WAlN2 (P63/mmc)

This crystal was derived from WMoN2 (P63/mmc; itself made from MoN by substitution) by replacing Mo by Al.

The geometry is from PBE (Quantum ESPRESSO, 50 Ry cutoff) under symmetry constraints. Values from the machine-learned potential PET-MAD-S 1.6 follow a separate relaxation.

Computing times, on virtual CPUs of a shared server
Method | k-points | One run
PBE (Quantum ESPRESSO) | 16×16×4 | 2 min on 2 CPUs
PET-MAD-S 1.6 | n/a | under 1 s on 1 CPU
One run is the wall time to compute the 8-atom cell from scratch, at fixed geometry with those k-points, plus any analysis of its bands, orbitals and charges, which differs between methods.

The density of states is a broadened average over interpolated bands, and can be 20% or more from the value at the Fermi level itself.

The crystal is hexagonal (P63/mmc). Its primitive cell in fractional coordinates:
a, b, c = 2.849, 2.849, 10.831 Å; α, β, γ = 90°, 90°, 120°
N 0.3333 0.6667 0.3904
N 0.6667 0.3333 0.6096
N 0.6667 0.3333 0.8904
N 0.3333 0.6667 0.1096
Al 0 0 0.5
Al 0 0 0
W 0 0 0.25
W 0 0 0.75

Property | Method and value
Formation energy (eV/atom) | PBE gives −0.501, PET-MAD-S 1.6 gives −0.789
Volume per atom (Å³) | PBE gives 9.52, PET-MAD-S 1.6 gives 9.35
Bulk modulus (GPa) | PET-MAD-S 1.6 gives 321
Density of states at E_F (states/eV per atom) | PBE gives 0.31

It has no band gap in PBE, and the states at the Fermi level are mainly W d and N p.

At 0 K, PET-MAD-S 1.6 finds no imaginary vibration in a supercell of 32 atoms.